CsK3Au2Bi2 (Pm)

CsK3Au2Bi2 was built from CsRb3Au2Sb2 (Pm) by replacing Rb by K, then replacing Sb by Bi.

r2SCAN: meta-GGA DFT (our DFT code), gave the structure
HSE06: hybrid DFT (PySCF), at the r2SCAN geometry
PBEsol: plane-wave DFT (our DFT code), relaxed for itself
SevenNet-l3i5: machine-learned potential, relaxed for itself

Computing times, on virtual CPUs of a shared AMD EPYC server
Method | k-points | One run
r2SCAN (our DFT code) | 4×4×4 | 1.8 min on 1 CPU
PBEsol (our DFT code) | 4×4×4 | 60 s on 1 CPU
MGGAC (VASP) | 4×4×4 | not given
M06-HF (VASP) | 3×2×2 | not given
HSE06 (PySCF) | 3×2×2 | not given
SevenNet-l3i5 | n/a | under 1 s on 1 CPU
One run is the wall time to compute the 8-atom cell from scratch, at fixed geometry with those k-points, plus any analysis of its bands, orbitals and charges, which differs between methods.

Spin-orbit coupling is left out of the properties listed below, though the crystal holds Bi.

Property | r2SCAN | HSE06 | PBEsol | SevenNet-l3i5
Band gap (eV) | 1.01 | 1.13 | 0.75 | n/a
Formation energy (eV/atom) | −0.521 | n/a | −0.390 | −0.457
Volume per atom (Å³) | 37.93 | n/a | 36.42 | 39.43
Bulk modulus (GPa) | n/a | n/a | 16 | 12
Harmonic-mean electron mass (m_e) | 0.294 | n/a | 0.261 | n/a
Shear modulus (GPa) | n/a | n/a | 6 | 4

In r2SCAN the gap is nearly direct; the valence edge is mainly Bi p; the conduction edge is mainly K s. M06-HF typically makes a semiconductor's gap 4.5 eV too wide. The hybrid M06-HF in the program VASP disagrees on the band gap, giving 5.27 eV.

At 0 K, r2SCAN finds no imaginary vibration at the zone centre, though PBEsol finds a vibration that is very soft or unstable.

The crystal is monoclinic (Pm). Its primitive cell in fractional coordinates:
a, b, c = 6.456, 6.952, 7.165 Å; α, β, γ = 90°, 109.35°, 90°
K 0.3391 0 0.7066
K 0.0198 0.5 0.2958
K 0.6711 0.5 0.6206
Bi 0.7423 0 0.45
Bi 0.263 0.5 0.8767
Cs 0.9923 0 0.0272
Au 0.5187 0.258 0.1642
Au 0.5187 0.742 0.1642